Relaxed structures: Ti3Ag2

In Ti3Ag2, every Ti atom was replaced by Sc, V or Mn. Each began in the structure of Ti3Ag2, and the atoms and the lattice relaxed within its symmetry.

Ti3Ag2 (I4/mmm), relaxed in PBEsol (our DFT code):
{"group": "I4/mmm", "cell": {"a": 3.171, "c": 16.36}, "sites": [["Ag", "4e", 0, 0, 0.1984], ["Ti", "2a", 0, 0, 0], ["Ti", "4e", 0, 0, 0.3998]]}

Ti3Ag2 (I4/mmm), relaxed in optB86b-vdW (VASP):
{"group": "I4/mmm", "cell": {"a": 3.179, "c": 16.556}, "sites": [["Ag", "4e", 0, 0, 0.198], ["Ti", "2a", 0, 0, 0], ["Ti", "4e", 0, 0, 0.4006]]}

Ti3Ag2 (I4/mmm), relaxed in HSE06 (our DFT code):
{"group": "I4/mmm", "cell": {"a": 3.151, "c": 17.153}, "sites": [["Ag", "4e", 0, 0, 0.1979], ["Ti", "2a", 0, 0, 0], ["Ti", "4e", 0, 0, 0.4004]]}

Ti3Ag2 (I4/mmm), relaxed in HISS (our DFT code):
{"group": "I4/mmm", "cell": {"a": 3.139, "c": 17.224}, "sites": [["Ag", "4e", 0, 0, 0.1982], ["Ti", "2a", 0, 0, 0], ["Ti", "4e", 0, 0, 0.4002]]}

Sc3Ag2 (I4/mmm), relaxed in PBEsol (our DFT code):
{"group": "I4/mmm", "cell": {"a": 3.476, "c": 16.86}, "sites": [["Ag", "4e", 0, 0, 0.2051], ["Sc", "2a", 0, 0, 0], ["Sc", "4e", 0, 0, 0.3823]]}

Sc3Ag2 (I4/mmm), relaxed in HSE06 (our DFT code):
{"group": "I4/mmm", "cell": {"a": 3.659, "c": 16.033}, "sites": [["Ag", "4e", 0, 0, 0.2004], ["Sc", "2a", 0, 0, 0], ["Sc", "4e", 0, 0, 0.3864]]}

Sc3Ag2 (I4/mmm), relaxed in HISS (our DFT code):
{"group": "I4/mmm", "cell": {"a": 3.65, "c": 16.154}, "sites": [["Ag", "4e", 0, 0, 0.2008], ["Sc", "2a", 0, 0, 0], ["Sc", "4e", 0, 0, 0.3857]]}

V3Ag2 (I4/mmm), relaxed in r2SCAN (our DFT code):
{"group": "I4/mmm", "cell": {"a": 3.022, "c": 16.284}, "sites": [["Ag", "4e", 0, 0, 0.1917], ["V", "2a", 0, 0, 0], ["V", "4e", 0, 0, 0.4182]]}

V3Ag2 (I4/mmm), relaxed in PBEsol (our DFT code):
{"group": "I4/mmm", "cell": {"a": 3.0, "c": 16.099}, "sites": [["Ag", "4e", 0, 0, 0.1918], ["V", "2a", 0, 0, 0], ["V", "4e", 0, 0, 0.4175]]}

V3Ag2 (I4/mmm), relaxed in HSE06 (our DFT code):
{"group": "I4/mmm", "cell": {"a": 3.0, "c": 16.68}, "sites": [["Ag", "4e", 0, 0, 0.1905], ["V", "2a", 0, 0, 0], ["V", "4e", 0, 0, 0.4226]]}

V3Ag2 (I4/mmm), relaxed in HISS (our DFT code):
{"group": "I4/mmm", "cell": {"a": 2.994, "c": 16.667}, "sites": [["Ag", "4e", 0, 0, 0.1904], ["V", "2a", 0, 0, 0], ["V", "4e", 0, 0, 0.4237]]}

Mn3Ag2 (I4/mmm), spin-polarized, relaxed in PBEsol (our DFT code) (doubtful):
{"group": "I4/mmm", "cell": {"a": 2.708, "c": 18.664}, "sites": [["Ag", "4e", 0, 0, 0.191], ["Mn", "2a", 0, 0, 0], ["Mn", "4e", 0, 0, 0.4183]]}

Mn3Ag2 (I4/mmm), spin-polarized, relaxed in optB86b-vdW (VASP) (doubtful):
{"group": "I4/mmm", "cell": {"a": 2.728, "c": 18.808}, "sites": [["Ag", "4e", 0, 0, 0.1909], ["Mn", "2a", 0, 0, 0], ["Mn", "4e", 0, 0, 0.4185]]}

Mn3Ag2 (I4/mmm), spin-polarized, relaxed in HSE06 (our DFT code):
{"group": "I4/mmm", "cell": {"a": 2.905, "c": 21.154}, "sites": [["Ag", "4e", 0, 0, 0.1994], ["Mn", "2a", 0, 0, 0], ["Mn", "4e", 0, 0, 0.3972]]}

Mn3Ag2 (I4/mmm), spin-polarized, relaxed in HISS (our DFT code):
{"group": "I4/mmm", "cell": {"a": 3.014, "c": 20.435}, "sites": [["Ag", "4e", 0, 0, 0.2013], ["Mn", "2a", 0, 0, 0], ["Mn", "4e", 0, 0, 0.3933]]}

V3Ag2 (I4/mmm), held on the lattice of Ti3Ag2, relaxed in r2SCAN (our DFT code):
{"group": "I4/mmm", "cell": {"a": 3.193, "c": 16.609}, "sites": [["Ag", "4e", 0, 0, 0.1899], ["V", "2a", 0, 0, 0], ["V", "4e", 0, 0, 0.4221]]}

V3Ag2 (I4/mmm), held on the lattice of Ti3Ag2, relaxed in PBEsol (our DFT code):
{"group": "I4/mmm", "cell": {"a": 3.171, "c": 16.36}, "sites": [["Ag", "4e", 0, 0, 0.1906], ["V", "2a", 0, 0, 0], ["V", "4e", 0, 0, 0.42]]}

V3Ag2 (I4/mmm), held on the lattice of Ti3Ag2, relaxed in HSE06 (our DFT code):
{"group": "I4/mmm", "cell": {"a": 3.151, "c": 17.152}, "sites": [["Ag", "4e", 0, 0, 0.1877], ["V", "2a", 0, 0, 0], ["V", "4e", 0, 0, 0.4272]]}

V3Ag2 (I4/mmm), held on the lattice of Ti3Ag2, relaxed in HISS (our DFT code):
{"group": "I4/mmm", "cell": {"a": 3.139, "c": 17.225}, "sites": [["Ag", "4e", 0, 0, 0.1872], ["V", "2a", 0, 0, 0], ["V", "4e", 0, 0, 0.4286]]}
